Relaxed structures: C

One point defect at a time was put into pure C: C vacancy; C interstitial; F interstitial. The perfect cell has 32 atoms. Its lattice was held, and the atoms relaxed.

A neutral C vacancy in C (I4/mmm), 32-atom cell, spin-polarized, relaxed in LDA (GPAW):
{"group": "Imm2", "cell": {"a": 6.124, "b": 9.938, "c": 6.124}, "sites": [["C", "2a", 0, 0, 0.1788], ["C", "2a", 0, 0, 0.8202], ["C", "2b", 0, 0.5, 0.8281], ["C", "4c", 0.1794, 0, 0.0007], ["C", "4c", 0.1944, 0.5, 0.9772], ["C", "4d", 0, 0.124, 0.6802], ["C", "4d", 0, 0.1266, 0.3162], ["C", "4d", 0, 0.2497, 0.8198], ["C", "4d", 0, 0.2548, 0.1797], ["C", "4d", 0, 0.3705, 0.3334], ["C", "4d", 0, 0.3754, 0.6833], ["C", "8e", 0.18, 0.375, 0.502], ["C", "8e", 0.1801, 0.2509, 0.0001], ["C", "8e", 0.1814, 0.1241, 0.5008]]}

A neutral C interstitial in C (I4/mmm), 32-atom cell, relaxed in LDA (GPAW):
33
Lattice="4.33 4.33 0 -4.33 4.33 0 0 -4.33 4.969" pbc="T T T"
C 3.54 3.539 0.027
C -0.777 3.577 0.008
C 0.789 3.567 0.018
C 3.544 5.104 0.002
C -1.341 1.581 1.145
C 1.5 1.371 1.174
C 1.415 2.94 1.245
C -2.971 2.974 1.233
C -1.429 3.061 1.202
C -1.329 5.711 1.227
C 1.396 5.747 1.241
C 2.973 2.921 1.274
C -0.4 1.175 2.138
C 0.93 0.766 2.365
C 0.772 -0.772 2.485
C 0.789 3.542 2.485
C -0.793 3.556 2.484
C -0.772 5.101 2.484
C 0.774 5.124 2.485
C -0.766 -0.931 2.604
C -1.175 0.398 2.83
C 1.356 -1.359 3.736
C 2.949 1.328 3.742
C 1.409 1.357 3.695
C -1.417 2.934 3.728
C 1.39 2.915 3.724
C -1.371 -1.501 3.795
C -1.581 1.341 3.823
C -3.061 1.429 3.767
C 0.791 0.791 4.942
C 0.753 -3.553 4.961
C -0.774 0.786 4.967
C 0.763 3.541 4.951

A neutral F interstitial in C (I4/mmm), 32-atom cell, spin-polarized, relaxed in LDA (GPAW):
{"group": "Fmm2", "cell": {"a": 8.66, "b": 9.938, "c": 8.66}, "sites": [["C", "8d", 0.0868, 0, 0.1578], ["C", "8d", 0.0879, 0, 0.8345], ["C", "8d", 0.0927, 0, 0.3381], ["C", "8d", 0.1426, 0, 0.6677], ["C", "16e", 0.0894, 0.2445, 0.6589], ["C", "16e", 0.0898, 0.2481, 0.3379], ["C", "16e", 0.1475, 0.129, 0.0849], ["C", "16e", 0.1538, 0.1259, 0.9076], ["C", "16e", 0.1658, 0.1248, 0.4085], ["C", "16e", 0.1802, 0.1287, 0.5905], ["F", "4a", 0, 0, 0.5756]]}
